Relaxed structures from a DFT study of Zn on As's site in As2Se3 (C2/m)

They can include metastable forms and reference structures, such as a clean host or a free molecule. Learned potentials proposed many of the starting structures, and made any amorphous part.

A periodic cell (19 As, 30 Se and 1 Zn atoms, charge -1), relaxed in r2SCAN+rVV10 with forces of up to 0.15 eV/Å left:
50
Lattice="-0.8078 0 9.4708 6.8407 -9.333 0.0162 6.8407 9.333 0.0162" pbc="T T T"
Se 5.046 -5.554 0.314
Se 4.942 -1.86 0.301
Se 11.963 -0.03 0.306
Se 4.939 1.879 0.275
Se 5.039 5.515 0.267
As 9.506 -3.743 1.297
As 9.619 0.002 1.339
As 9.515 3.766 1.306
As 2.644 1.829 1.388
As 2.669 -1.774 1.467
Se 7.108 -3.647 2.689
Se 7.201 0.01 2.689
Se 7.114 3.702 2.73
Se 7.031 -7.405 2.886
Se 3.639 0.006 3.009
Se 7.085 7.516 3.03
Se 3.444 -3.699 3.228
Se 10.379 -1.887 3.237
Se 3.407 3.705 3.207
Se 10.372 1.877 3.262
Zn 1.461 0.14 4.044
As 7.986 -5.548 4.085
As 8.136 -1.845 4.085
As 8.123 1.878 4.089
As 8.048 5.608 4.158
As 4.84 -5.588 5.416
As 4.76 -1.872 5.416
As 11.632 -0.002 5.376
As 4.734 1.809 5.38
As 4.793 5.574 5.394
Se 2.421 1.778 6.157
Se 9.414 -3.701 6.278
Se 2.485 -1.89 6.264
Se 9.459 -0.002 6.347
Se 9.457 3.684 6.305
Se 5.814 -7.47 6.743
Se 5.711 3.618 6.738
Se 5.786 7.433 6.743
Se 5.778 -3.669 6.765
Se 5.743 -0.007 6.764
As 3.26 -3.735 8.197
As 10.242 -1.859 8.162
As 3.221 -0.016 8.201
As 10.266 1.874 8.219
As 3.259 3.742 8.191
Se 7.8 -5.518 9.196
Se 7.896 -1.827 9.205
Se 0.933 -0.013 9.201
Se 7.915 1.834 9.209
Se 7.818 5.492 9.177

A periodic cell (19 As, 30 Se and 1 Zn atoms, charge +1), relaxed in r2SCAN+rVV10 with forces of up to 0.12 eV/Å left:
50
Lattice="-0.8078 0 9.4708 6.8407 -9.333 0.0162 6.8407 9.333 0.0162" pbc="T T T"
Se 5.145 -5.637 0.285
Se 4.932 -1.921 0.328
Se 5.1 5.55 0.327
Se 11.957 -0.066 0.374
Se 4.927 1.771 0.463
As 2.63 -1.902 1.101
As 9.545 -3.744 1.242
As 9.593 -0.087 1.328
As 2.48 1.853 1.42
As 9.374 3.734 1.391
Se 7.078 -3.567 2.497
Se 7.115 -0.018 2.613
Se 7.157 3.665 2.615
Se 6.913 -7.181 2.707
Se 3.072 -0.179 3.141
Se 3.341 3.661 3.126
Se 10.269 -1.957 3.242
Se 3.556 -3.713 3.255
Se 10.287 1.814 3.332
Se 0.894 -1.077 3.503
As 7.898 -5.364 3.937
As 7.996 -1.816 4.016
As 7.973 1.896 4.016
As 8.473 5.928 4.609
Zn 0.742 1.018 4.813
As 4.745 -5.664 5.157
As 11.433 -0.118 5.222
As 4.805 1.731 5.345
As 4.92 -1.965 5.387
As 4.856 5.491 5.355
Se 2.646 -1.926 6.293
Se 2.558 1.846 6.285
Se 9.428 3.67 6.269
Se 9.486 -3.823 6.365
Se 9.351 -0.102 6.35
Se 5.809 -7.589 6.459
Se 5.84 -3.83 6.646
Se 5.789 7.368 6.634
Se 5.82 3.546 6.655
Se 5.772 -0.048 6.778
As 3.415 -3.957 8.11
As 10.246 -1.893 8.076
As 3.358 0.085 8.336
As 3.371 3.791 8.268
As 10.316 1.815 8.396
Se 7.864 -5.557 9.137
Se 7.926 -1.854 9.147
Se 0.966 -0.078 9.08
Se 7.877 5.382 9.068
Se 7.966 1.794 9.218

A periodic cell (19 As, 30 Se and 1 Zn atoms, charge -1), relaxed in r2SCAN+rVV10:
50
Lattice="-0.8078 0 9.4708 6.8407 -9.333 0.0162 6.8407 9.333 0.0162" pbc="T T T"
Se 4.992 -5.622 0.285
Se 4.988 5.622 0.289
Se 5.136 -2.023 0.39
Se 11.802 0 0.39
Se 5.134 2.024 0.396
As 9.435 -3.728 1.349
As 2.769 -1.847 1.265
As 9.478 0.001 1.306
As 2.768 1.848 1.269
As 9.443 3.728 1.343
Se 6.963 0.001 2.648
Se 7.068 -3.765 2.69
Se 7.073 3.766 2.691
Se 7.148 -7.466 2.812
Se 7.15 7.46 2.809
Se 3.521 -3.774 3.22
Se 10.176 -1.835 3.182
Se 3.549 0 3.194
Se 10.182 1.831 3.18
Se 3.516 3.773 3.217
As 7.911 -1.876 4.008
As 7.918 1.876 4.009
As 1.306 -0.004 4.126
As 8.182 -5.701 4.246
As 8.185 5.695 4.242
As 4.689 -1.905 5.289
As 4.691 1.908 5.289
As 4.823 -5.613 5.403
As 4.827 5.612 5.409
As 11.704 -0.002 5.46
Se 2.478 -1.916 6.156
Se 2.478 1.916 6.153
Se 9.436 -3.683 6.307
Se 9.454 -0.002 6.282
Se 9.435 3.68 6.305
Se 5.775 -3.728 6.704
Se 5.774 3.725 6.708
Se 5.814 -7.483 6.803
Se 5.473 0.003 6.767
Se 5.816 7.479 6.805
As 3.365 -3.791 8.205
As 10.146 -1.856 8.184
As 10.148 1.85 8.181
As 3.361 3.791 8.21
Zn 3.795 0.001 8.578
Se 7.818 -1.889 9.129
Se 1.333 -0.002 9.089
Se 7.819 1.887 9.13
Se 7.858 -5.625 9.188
Se 7.862 5.62 9.187

A periodic cell (19 As, 30 Se and 1 Zn atoms, charge +1), relaxed in r2SCAN+rVV10:
50
Lattice="-0.8078 0 9.4708 6.8407 -9.333 0.0162 6.8407 9.333 0.0162" pbc="T T T"
Se 4.586 -1.616 0.126
Se 4.876 -5.527 0.293
Se 5.016 5.697 0.329
Se 11.814 0.032 0.368
Se 5.289 2.095 0.478
As 9.501 -3.684 1.236
As 2.979 1.891 1.339
As 9.475 -0.034 1.354
As 9.347 3.642 1.365
As 2.443 -2.073 1.629
Se 7.008 -3.797 2.611
Se 6.995 -0.084 2.642
Se 7.127 -7.493 2.704
Se 7.05 3.703 2.836
Se 7.077 7.438 2.984
Se 3.466 -3.847 3.24
Se 10.188 -1.912 3.185
Se 10.206 1.785 3.178
Se 3.468 3.721 3.156
Se 3.489 -0.051 3.252
As 8.016 -5.649 4.021
As 7.915 -1.935 3.988
As 7.959 1.804 4.066
As 1.265 0.061 4.199
As 8.212 5.553 4.47
As 4.843 1.932 5.22
As 4.714 -1.949 5.291
As 4.896 5.635 5.419
As 4.816 -5.603 5.467
As 11.723 0.024 5.478
Se 2.467 -1.911 6.12
Se 2.668 1.9 6.231
Se 9.344 3.639 6.23
Se 9.511 -3.726 6.344
Se 9.466 -0.016 6.294
Se 5.743 -0.028 6.604
Se 5.898 3.736 6.665
Se 5.807 -7.458 6.836
Se 5.652 -3.737 6.829
Se 5.843 7.508 6.829
As 10.17 -1.826 8.136
Zn 3.94 0.685 8.062
As 3.085 -3.79 8.153
As 3.454 3.871 8.191
As 10.143 1.815 8.277
Se 1.815 -0.338 9.016
Se 7.994 -5.685 9.134
Se 7.837 -1.906 9.103
Se 7.8 1.807 9.171
Se 7.638 5.538 9.315

A periodic cell (19 As, 30 Se and 1 Zn atoms, charge +1), relaxed in r2SCAN+rVV10:
50
Lattice="-0.8078 0 9.4708 6.8407 -9.333 0.0162 6.8407 9.333 0.0162" pbc="T T T"
Se 5.009 5.533 0.201
Se 5.036 -5.643 0.278
Se 4.754 1.833 0.276
Se 4.998 -1.943 0.547
As 9.219 0.033 1.133
As 9.46 3.686 1.079
As 9.333 -3.625 1.239
As 2.426 1.944 1.413
As 2.568 -1.89 1.51
Se 7.285 0.131 2.633
Se 7.165 -3.678 2.827
Se 7.062 3.73 2.779
Se 7.011 7.414 2.777
Se 6.993 -7.455 2.962
Se 3.435 3.693 3.138
Se 10.373 -1.835 3.215
Se 3.32 0.01 3.151
Se 3.346 -3.629 3.312
Se 10.381 2.015 3.355
As 8.211 -1.97 4.212
As 1.142 0.007 4.201
As 8.083 1.942 4.161
As 7.947 5.6 4.167
As 8.225 -5.655 4.367
As 11.303 0.216 4.87
As 4.781 -5.374 5.307
As 4.693 1.889 5.307
As 4.733 5.51 5.252
As 4.753 -1.786 5.468
Se 2.421 1.85 6.106
Se 9.354 -3.666 6.185
Se 9.402 0.041 6.222
Se 9.449 3.803 6.336
Se 5.673 -7.322 6.568
Se 2.62 -1.625 6.611
Se 5.765 7.274 6.614
Se 5.623 3.661 6.719
Se 5.794 -3.574 6.797
Se 5.747 0.11 6.761
As 10.427 1.962 7.929
As 10.659 -1.877 8.002
As 3.245 3.712 8.234
As 3.408 -3.618 8.308
Zn 3.838 -0.179 8.345
Se 7.723 1.907 9.086
Se 7.687 -5.503 9.24
Se 7.675 -1.772 9.203
Se 7.836 5.543 9.178
Se 0.486 -0.015 9.304
Se 11.841 -0.021 9.436

A periodic cell (39 As, 60 Se and 1 Zn atoms, charge -1), relaxed in r2SCAN+rVV10:
100
Lattice="-13.6814 0 -0.0324 -6.0329 9.333 -9.487 -6.0329 -9.333 -9.487" pbc="T T T"
Se -13.882 0.005 -18.658
As -16.213 0.007 -17.695
Se -11.785 -1.861 -16.155
Se -18.674 0.001 -16.246
Se -11.787 1.867 -16.159
Se -15.425 -1.862 -15.834
Se -22.222 0.004 -15.825
Se -15.431 1.871 -15.839
As -17.654 -1.87 -14.884
As -17.661 1.873 -14.89
As -10.766 -3.729 -14.787
As -10.743 0.002 -14.772
As -10.774 3.733 -14.794
As -20.937 -1.867 -13.685
As -20.934 1.873 -13.681
As -14.115 -3.74 -13.635
As -14.085 0.003 -13.597
As -14.108 3.739 -13.624
Se -9.485 -5.625 -12.7
Se -16.34 -3.724 -12.68
Se -9.457 -1.838 -12.702
Se -16.335 0.004 -12.69
Se -9.451 1.842 -12.696
Se -16.337 3.726 -12.676
Se -9.483 5.625 -12.692
Se -13.108 -5.6 -12.26
Se -19.924 -3.732 -12.284
Se -19.917 3.736 -12.284
Se -13.101 5.597 -12.252
Se -13.099 -1.863 -12.234
Se -20.033 0 -12.25
Se -13.094 1.866 -12.229
As -8.719 -7.46 -10.809
As -15.563 -5.601 -10.803
As -8.677 -3.702 -10.783
As -15.568 -1.87 -10.818
Zn -8.624 0.002 -10.798
As -15.565 1.871 -10.812
As -8.674 3.701 -10.783
As -15.56 5.594 -10.803
As -8.718 7.452 -10.808
Se -17.908 -1.875 -9.85
Se -11.05 -7.456 -9.831
Se -17.9 -5.611 -9.827
Se -11.04 -3.707 -9.846
Se -11.03 0.004 -9.817
Se -17.906 1.877 -9.848
Se -11.034 3.71 -9.844
Se -17.897 5.61 -9.823
Se -11.046 7.452 -9.828
Se -14.686 -7.467 -9.195
Se -7.835 -5.586 -9.184
Se -14.697 -3.731 -9.188
Se -7.844 -1.87 -9.232
Se -14.705 0.001 -9.17
Se -7.842 1.87 -9.227
Se -14.694 3.732 -9.185
Se -7.832 5.59 -9.18
Se -14.684 7.469 -9.192
As -10.174 -1.814 -8.263
As -10.174 1.818 -8.263
As -17.032 -7.459 -8.187
As -10.171 -5.567 -8.192
As -17.048 -3.716 -8.198
As -17.034 0.002 -8.208
As -17.048 3.722 -8.193
As -10.165 5.579 -8.185
As -17.03 7.466 -8.185
Se -12.629 -5.593 -6.777
Se -12.64 -1.865 -6.766
Se -12.639 1.871 -6.762
Se -12.623 5.598 -6.77
Se -5.789 -3.738 -6.725
Se -5.827 0 -6.745
Se -5.785 3.74 -6.721
Se -16.256 -1.855 -6.363
Se -16.252 1.852 -6.361
Se -16.212 -5.582 -6.333
Se -9.393 -3.747 -6.305
Se -9.38 -0.001 -6.339
Se -9.385 3.749 -6.295
Se -16.206 5.585 -6.332
As -11.628 -3.719 -5.396
As -4.813 -1.866 -5.377
As -11.621 0.001 -5.415
As -4.808 1.867 -5.373
As -11.621 3.722 -5.389
As -14.894 3.729 -4.153
As -14.893 -3.728 -4.147
As -8.086 -1.869 -4.141
As -14.891 0 -4.133
As -8.09 1.867 -4.146
Se -10.313 -1.869 -3.2
Se -3.449 -0.003 -3.175
Se -10.316 1.867 -3.203
Se -13.889 -1.862 -2.766
Se -7.082 -0.002 -2.76
Se -13.892 1.861 -2.766
As -9.526 -0.005 -1.328
Se -11.865 -0.001 -0.317

A periodic cell (19 As, 30 Se and 1 Zn atoms, charge +1), relaxed in HSE06:
50
Lattice="-0.8078 0 9.4708 6.8407 -9.333 0.0162 6.8407 9.333 0.0162" pbc="T T T"
Se 8.404 5.495 0.072
Se 4.653 -1.798 0.167
Se 4.98 -5.51 0.279
Se 4.995 5.701 0.345
Se 11.82 0.124 0.38
Se 5.217 2.034 0.462
As 9.502 -3.641 1.132
As 2.949 1.959 1.303
As 9.522 -0.027 1.408
As 9.17 3.614 1.477
As 2.397 -2.045 1.843
Se 6.976 -3.764 2.554
Se 7.014 -0.14 2.623
Se 7.052 -7.42 2.72
Se 7.127 3.564 2.81
Se 3.4 3.699 3.028
Se 7.102 7.573 2.956
Se 10.183 -1.981 3.129
Se 3.453 0.02 3.232
Se 3.507 -3.838 3.325
Se 10.193 1.659 3.264
As 7.966 -5.579 3.947
As 7.916 -1.976 3.951
As 7.945 1.688 4.084
As 1.22 0.145 4.153
As 8.458 5.529 4.789
As 4.75 -1.946 5.24
As 4.851 1.908 5.206
As 4.807 -5.601 5.42
As 11.716 0.016 5.44
As 4.989 5.658 5.41
Se 2.496 -1.888 6.055
Se 2.665 2.015 6.126
Se 9.322 3.598 6.134
Se 9.484 -0.087 6.268
Se 9.601 -3.707 6.356
Se 5.601 -0.016 6.636
Se 5.964 3.737 6.586
Se 5.759 -7.445 6.789
Se 5.589 -3.729 6.774
Se 5.911 7.511 6.776
Zn 3.692 0.744 8.003
As 10.16 -1.777 8.054
As 3.493 3.931 8.19
As 3.076 -3.816 8.405
As 10.156 1.904 8.407
Se 8.048 -5.644 9.025
Se 7.894 -1.855 9.01
Se 1.906 -0.598 8.987
Se 7.788 1.839 9.267

A periodic cell (19 As, 30 Se and 1 Zn atoms, charge -1), relaxed in HSE06:
50
Lattice="-0.8078 0 9.4708 6.8407 -9.333 0.0162 6.8407 9.333 0.0162" pbc="T T T"
Se 5.038 -5.606 0.255
Se 5.039 5.606 0.256
Se 5.076 -2.007 0.378
Se 11.809 -0.001 0.384
Se 5.074 2.01 0.382
As 2.74 -1.847 1.277
As 9.543 0.002 1.329
As 2.736 1.847 1.281
As 9.395 -3.687 1.398
As 9.403 3.689 1.39
Se 7.144 -3.693 2.646
Se 7.146 3.699 2.645
Se 7.007 0.004 2.693
Se 7.163 -7.467 2.839
Se 7.162 7.458 2.836
Se 3.507 -3.771 3.246
Se 10.209 -1.817 3.196
Se 3.53 -0.003 3.162
Se 10.213 1.819 3.192
Se 3.502 3.768 3.246
As 7.948 -1.861 4.014
As 7.953 1.867 4.012
As 1.308 -0.007 4.107
As 8.233 -5.806 4.329
As 8.231 5.793 4.32
As 4.661 -1.93 5.217
As 4.664 1.928 5.218
As 4.797 -5.614 5.39
As 4.794 5.612 5.39
As 11.706 -0.002 5.464
Se 2.436 -1.92 6.07
Se 2.436 1.915 6.067
Se 9.436 -3.67 6.319
Se 9.483 0 6.297
Se 9.44 3.669 6.32
Se 5.738 -3.7 6.631
Se 5.735 3.698 6.633
Se 5.356 0.001 6.713
Se 5.816 -7.461 6.769
Se 5.815 7.458 6.768
As 10.168 -1.889 8.187
As 10.17 1.882 8.184
As 3.376 -3.821 8.287
As 3.374 3.82 8.295
Zn 3.684 0.001 8.516
Se 1.256 -0.001 9.136
Se 7.88 -5.598 9.24
Se 7.874 -1.895 9.161
Se 7.875 1.892 9.16
Se 7.884 5.595 9.231

A periodic cell (19 As, 30 Se and 1 Zn atoms, net moment 1 μB), relaxed in HSE06:
50
Lattice="-0.8078 0 9.4708 6.8407 -9.333 0.0162 6.8407 9.333 0.0162" pbc="T T T"
Se 5.053 -5.613 0.227
Se 5.051 5.613 0.226
Se 5.093 -2.022 0.355
Se 11.834 -0.005 0.423
Se 5.091 2.024 0.372
As 2.751 -1.873 1.296
As 9.578 0.001 1.342
As 2.745 1.87 1.315
As 9.355 3.69 1.346
As 9.333 -3.688 1.36
Se 7.122 -3.666 2.587
Se 7 0.011 2.62
Se 7.131 3.681 2.587
Se 7.179 -7.478 2.815
Se 7.184 7.453 2.811
Se 10.168 -1.787 3.165
Se 3.539 -0.007 3.198
Se 10.178 1.791 3.157
Se 3.501 -3.812 3.253
Se 3.488 3.808 3.253
As 7.901 -1.84 3.968
As 7.912 1.855 3.968
As 1.302 -0.015 4.093
As 8.229 -5.832 4.341
As 8.228 5.793 4.323
As 4.649 -1.928 5.207
As 4.654 1.928 5.206
As 4.859 -5.624 5.42
As 4.849 5.621 5.424
As 11.727 -0.003 5.483
Se 2.419 -1.953 6.058
Se 2.42 1.943 6.056
Se 9.475 -3.609 6.322
Se 9.504 -0.004 6.304
Se 9.485 3.603 6.319
Se 5.739 -3.691 6.661
Se 5.287 0.007 6.719
Se 5.735 3.687 6.661
Se 5.828 -7.483 6.812
Se 5.82 7.474 6.812
As 10.161 -1.902 8.19
As 10.171 1.892 8.188
As 3.403 -3.812 8.28
As 3.397 3.808 8.298
Zn 3.649 0.004 8.551
Se 7.854 -1.908 9.124
Se 7.86 1.91 9.124
Se 1.249 -0.002 9.18
Se 7.875 5.623 9.242
Se 7.866 -5.628 9.257

A periodic cell (19 As, 30 Se and 1 Zn atoms, charge +1), relaxed in DD-RSH-CAM:
50
Lattice="-0.8078 0 9.4708 6.8407 -9.333 0.0162 6.8407 9.333 0.0162" pbc="T T T"
Se 8.431 5.502 0.034
Se 4.638 -1.717 0.103
Se 4.958 -5.505 0.245
Se 11.831 0.089 0.345
Se 4.996 5.695 0.326
Se 5.235 2.064 0.481
As 9.482 -3.657 1.176
As 2.95 1.942 1.331
As 9.506 -0.02 1.404
As 9.26 3.619 1.45
As 2.4 -2.067 1.756
Se 7.004 -3.776 2.569
Se 7.054 -0.107 2.649
Se 7.1 -7.453 2.751
Se 7.158 3.622 2.838
Se 7.136 7.517 2.976
Se 3.425 3.711 3.07
Se 10.195 -1.964 3.164
Se 3.502 0.007 3.238
Se 3.506 -3.848 3.324
Se 10.256 1.705 3.251
As 7.993 -5.603 3.998
As 7.925 -1.964 3.974
As 8.018 1.75 4.116
As 1.296 0.108 4.215
As 8.365 5.564 4.671
As 4.715 -1.947 5.216
As 4.807 1.902 5.159
As 4.759 -5.599 5.411
As 11.677 0.021 5.437
As 4.929 5.646 5.4
Se 2.471 -1.888 6.057
Se 2.633 1.963 6.147
Se 9.285 3.629 6.165
Se 9.447 -0.057 6.299
Se 9.543 -3.719 6.355
Se 5.669 -0.009 6.557
Se 5.907 3.728 6.585
Se 5.733 -7.452 6.798
Se 5.553 -3.726 6.789
Se 5.856 7.503 6.783
Zn 3.809 0.68 8.026
As 10.174 -1.803 8.103
As 3.467 3.911 8.187
As 3.116 -3.802 8.308
As 10.153 1.857 8.329
Se 1.834 -0.536 9.019
Se 8.019 -5.649 9.08
Se 7.874 -1.856 9.07
Se 7.793 1.831 9.261

A periodic cell (19 As, 30 Se and 1 Zn atoms, charge -1), relaxed in DD-RSH-CAM:
50
Lattice="-0.8078 0 9.4708 6.8407 -9.333 0.0162 6.8407 9.333 0.0162" pbc="T T T"
Se 4.997 -5.623 0.264
Se 4.993 5.623 0.268
Se 5.111 -2.018 0.367
Se 11.79 0.001 0.362
Se 5.108 2.019 0.372
As 2.77 -1.849 1.281
As 9.493 0.001 1.317
As 2.768 1.849 1.285
As 9.446 -3.714 1.361
As 9.453 3.716 1.355
Se 7.11 -3.751 2.691
Se 6.999 0.002 2.672
Se 7.114 3.751 2.691
Se 7.175 -7.468 2.833
Se 7.177 7.462 2.829
Se 3.518 -3.784 3.243
Se 10.206 -1.832 3.181
Se 3.56 -0.001 3.206
Se 10.21 1.83 3.179
Se 3.514 3.782 3.239
As 7.948 -1.876 4.013
As 7.953 1.877 4.014
As 1.33 -0.004 4.139
As 8.197 -5.719 4.268
As 8.197 5.712 4.264
As 4.677 -1.907 5.249
As 4.679 1.908 5.25
As 4.79 -5.614 5.393
As 11.685 -0.002 5.449
As 4.791 5.613 5.398
Se 2.473 -1.91 6.139
Se 2.472 1.91 6.136
Se 9.417 -3.685 6.314
Se 9.448 -0.002 6.287
Se 9.417 3.683 6.313
Se 5.736 -3.722 6.675
Se 5.481 0.003 6.706
Se 5.736 3.719 6.678
Se 5.782 -7.48 6.787
Se 5.783 7.476 6.787
As 3.367 -3.797 8.226
As 10.141 -1.863 8.181
As 10.144 1.858 8.178
As 3.364 3.797 8.231
Zn 3.735 0.001 8.493
Se 7.875 -5.627 9.224
Se 7.835 -1.889 9.157
Se 1.286 -0.002 9.152
Se 7.837 1.887 9.158
Se 7.879 5.624 9.22

A periodic cell (19 As, 30 Se and 1 Zn atoms, net moment 1 μB), relaxed in DD-RSH-CAM:
50
Lattice="-0.8078 0 9.4708 6.8407 -9.333 0.0162 6.8407 9.333 0.0162" pbc="T T T"
Se 5.014 -5.624 0.236
Se 5.009 5.621 0.244
Se 5.095 -2.027 0.335
Se 5.097 2.01 0.349
Se 11.822 -0.005 0.364
As 2.762 -1.859 1.293
As 9.522 -0.001 1.301
As 2.759 1.85 1.295
As 9.435 3.722 1.345
As 9.427 -3.724 1.351
Se 7.033 0.002 2.623
Se 7.117 -3.742 2.656
Se 7.117 3.748 2.661
Se 7.182 -7.478 2.825
Se 7.189 7.471 2.82
Se 3.499 -3.813 3.249
Se 10.207 -1.811 3.156
Se 3.555 -0.001 3.228
Se 10.207 1.806 3.16
Se 3.494 3.817 3.234
As 7.948 -1.87 3.989
As 7.946 1.871 3.993
As 1.337 -0.004 4.167
As 8.168 5.711 4.244
As 8.173 -5.729 4.251
As 4.663 -1.916 5.237
As 4.67 1.922 5.235
As 4.826 -5.625 5.409
As 4.818 5.62 5.415
As 11.695 -0.005 5.478
Se 2.461 -1.935 6.121
Se 2.459 1.946 6.109
Se 9.435 -3.648 6.323
Se 9.45 -0.012 6.3
Se 9.441 3.635 6.313
Se 5.732 -3.726 6.695
Se 5.445 0.007 6.687
Se 5.737 3.722 6.697
Se 5.783 -7.489 6.828
Se 5.772 7.478 6.834
As 3.383 -3.793 8.212
As 10.143 -1.869 8.179
As 10.157 1.865 8.181
As 3.386 3.79 8.228
Zn 3.665 -0.003 8.445
Se 7.874 -5.647 9.242
Se 7.836 -1.889 9.158
Se 1.221 -0.007 9.204
Se 7.841 1.899 9.163
Se 7.875 5.646 9.239

A periodic cell (20 As and 30 Se atoms), relaxed in HSE06:
50
Lattice="-0.8078 0 9.4708 6.8407 -9.333 0.0162 6.8407 9.333 0.0162" pbc="T T T"
Se 5.001 -5.555 0.341
Se 5.003 -1.954 0.339
Se 5.004 1.734 0.336
Se 5.036 5.555 0.301
Se 11.838 0.104 0.36
As 9.601 -3.737 1.206
As 2.698 1.906 1.339
As 9.56 -0.027 1.407
As 9.225 3.714 1.507
As 2.447 -1.844 1.57
Se 7.087 -7.369 2.693
Se 7.075 -3.756 2.659
Se 7.066 -0.145 2.667
Se 7.104 3.577 2.775
Se 7.139 7.593 2.814
Se 10.29 -1.918 3.129
Se 3.443 3.752 3.14
Se 3.397 0.071 3.233
Se 3.5 -3.75 3.266
Se 10.192 1.732 3.252
As 8.053 -5.564 4.029
As 8.039 -1.943 4.005
As 1.16 0.113 4.091
As 7.941 1.729 4.072
As 8.509 5.593 4.749
As 4.839 -5.597 5.373
As 4.814 -1.897 5.358
As 11.69 0.004 5.42
As 4.808 1.82 5.402
As 4.981 5.58 5.416
Se 2.51 -1.853 6.138
Se 9.372 3.674 6.129
Se 9.577 -3.749 6.333
Se 9.475 -0.097 6.298
Se 2.613 1.912 6.265
Se 5.753 -7.435 6.736
Se 5.695 -3.75 6.747
Se 5.751 -0.086 6.719
Se 5.906 3.702 6.715
Se 5.912 7.474 6.706
As 10.169 -1.861 8.071
As 3.376 3.73 8.107
As 3.251 -3.752 8.441
As 3.311 -0.068 8.401
As 10.154 1.916 8.418
Se 7.947 -5.63 9.09
Se 7.944 -1.898 9.067
Se 1.005 -0.036 9.281
Se 7.824 1.884 9.276
Se 7.702 5.586 9.431

A periodic cell (20 As and 30 Se atoms), relaxed in DD-RSH-CAM:
50
Lattice="-0.8078 0 9.4708 6.8407 -9.333 0.0162 6.8407 9.333 0.0162" pbc="T T T"
Se 5.009 -5.567 0.288
Se 5.022 -1.932 0.269
Se 11.841 0.082 0.318
Se 5.012 1.761 0.299
Se 5.032 5.58 0.29
As 9.583 -3.735 1.246
As 2.702 1.894 1.338
As 9.53 -0.018 1.378
As 2.507 -1.864 1.482
As 9.336 3.726 1.469
Se 7.124 -7.408 2.711
Se 7.093 -3.756 2.664
Se 7.101 -0.088 2.68
Se 7.185 3.655 2.827
Se 7.194 7.536 2.821
Se 3.54 -3.751 3.243
Se 10.293 -1.906 3.156
Se 3.463 0.062 3.235
Se 10.265 1.773 3.235
Se 3.469 3.757 3.15
As 8.073 -5.578 4.048
As 8.043 -1.92 4.023
As 1.236 0.064 4.121
As 8.038 1.779 4.117
As 8.415 5.583 4.562
As 4.764 -1.88 5.341
As 4.784 -5.601 5.354
As 11.65 0.005 5.405
As 4.769 1.834 5.369
As 4.919 5.591 5.407
Se 2.482 -1.864 6.14
Se 9.332 3.691 6.13
Se 9.515 -3.74 6.326
Se 9.435 -0.078 6.294
Se 2.569 1.919 6.264
Se 5.717 -7.439 6.741
Se 5.661 -3.749 6.746
Se 5.717 -0.055 6.716
Se 5.856 3.714 6.712
Se 5.86 7.477 6.719
As 10.179 -1.866 8.111
As 3.36 3.737 8.104
As 3.296 -3.745 8.332
As 3.32 -0.042 8.323
As 10.156 1.884 8.337
Se 7.923 -5.623 9.125
Se 7.918 -1.881 9.113
Se 1 -0.027 9.274
Se 7.816 1.882 9.277
Se 7.739 5.6 9.393

A periodic cell (19 As, 30 Se and 1 Zn atoms, charge +1), relaxed in HSE06:
50
Lattice="-0.8078 0 9.4708 6.8407 -9.333 0.0162 6.8407 9.333 0.0162" pbc="T T T"
Se 4.661 -1.788 0.15
Se 8.4 5.503 0.085
Se 4.973 -5.504 0.277
Se 4.997 5.706 0.342
Se 11.814 0.123 0.378
Se 5.233 2.047 0.468
As 9.512 -3.649 1.141
As 2.964 1.951 1.321
As 9.515 -0.027 1.402
As 9.175 3.602 1.49
As 2.378 -2.07 1.81
Se 6.979 -3.774 2.577
Se 7.012 -0.155 2.63
Se 7.067 -7.41 2.696
Se 7.11 3.564 2.813
Se 7.083 7.602 2.909
Se 10.193 -1.967 3.127
Se 3.413 3.709 3.05
Se 3.455 0.029 3.244
Se 3.495 -3.845 3.316
Se 10.191 1.668 3.26
As 7.976 -5.585 3.959
As 7.93 -1.98 3.96
As 1.214 0.148 4.13
As 7.94 1.683 4.075
As 8.453 5.518 4.784
As 4.741 -1.941 5.241
As 4.837 1.906 5.2
As 4.811 -5.606 5.419
As 11.709 0.018 5.445
As 4.983 5.659 5.405
Se 2.49 -1.898 6.056
Se 9.318 3.6 6.135
Se 2.67 2.017 6.161
Se 9.474 -0.078 6.268
Se 9.596 -3.71 6.355
Se 5.618 -0.021 6.62
Se 5.958 3.742 6.583
Se 5.763 -7.442 6.784
Se 5.563 -3.729 6.787
Se 5.9 7.513 6.778
Zn 3.736 0.73 8.021
As 10.159 -1.789 8.053
As 3.488 3.915 8.185
As 3.092 -3.805 8.384
As 10.155 1.906 8.408
Se 8.052 -5.655 9.039
Se 7.893 -1.861 9.025
Se 1.907 -0.578 8.996
Se 7.793 1.845 9.254

A periodic cell (19 As, 30 Se and 1 Zn atoms, charge +1), relaxed in DD-RSH-CAM:
50
Lattice="-0.8078 0 9.4708 6.8407 -9.333 0.0162 6.8407 9.333 0.0162" pbc="T T T"
Se 8.399 5.498 0.061
Se 4.642 -1.771 0.174
Se 4.956 -5.511 0.294
Se 5.001 5.698 0.335
Se 11.828 0.111 0.376
Se 5.232 2.044 0.474
As 9.501 -3.651 1.141
As 2.947 1.949 1.307
As 9.518 -0.032 1.399
As 9.186 3.611 1.472
As 2.388 -2.046 1.832
Se 6.977 -3.769 2.545
Se 7.017 -0.135 2.627
Se 7.067 -7.428 2.712
Se 7.127 3.58 2.828
Se 7.083 7.587 2.948
Se 3.403 3.719 3.041
Se 10.189 -1.978 3.135
Se 3.451 0.013 3.242
Se 3.507 -3.851 3.328
Se 10.195 1.68 3.26
As 7.965 -5.581 3.959
As 7.913 -1.976 3.954
As 7.948 1.692 4.1
As 1.217 0.141 4.173
As 8.441 5.52 4.777
As 4.74 -1.96 5.227
As 4.847 1.906 5.192
As 4.808 -5.59 5.417
As 11.718 0.029 5.436
As 4.997 5.656 5.399
Se 2.488 -1.892 6.067
Se 2.65 2.015 6.118
Se 9.311 3.605 6.156
Se 9.602 -3.711 6.344
Se 9.481 -0.076 6.269
Se 5.637 -0.02 6.595
Se 5.962 3.731 6.592
Se 5.769 -7.438 6.789
Se 5.593 -3.725 6.783
Se 5.902 7.518 6.781
Zn 3.714 0.72 7.999
As 10.168 -1.792 8.053
As 3.501 3.914 8.185
As 3.079 -3.8 8.392
As 10.167 1.894 8.395
Se 8.047 -5.654 9.033
Se 7.889 -1.856 9.015
Se 1.873 -0.585 9.014
Se 7.798 1.833 9.251
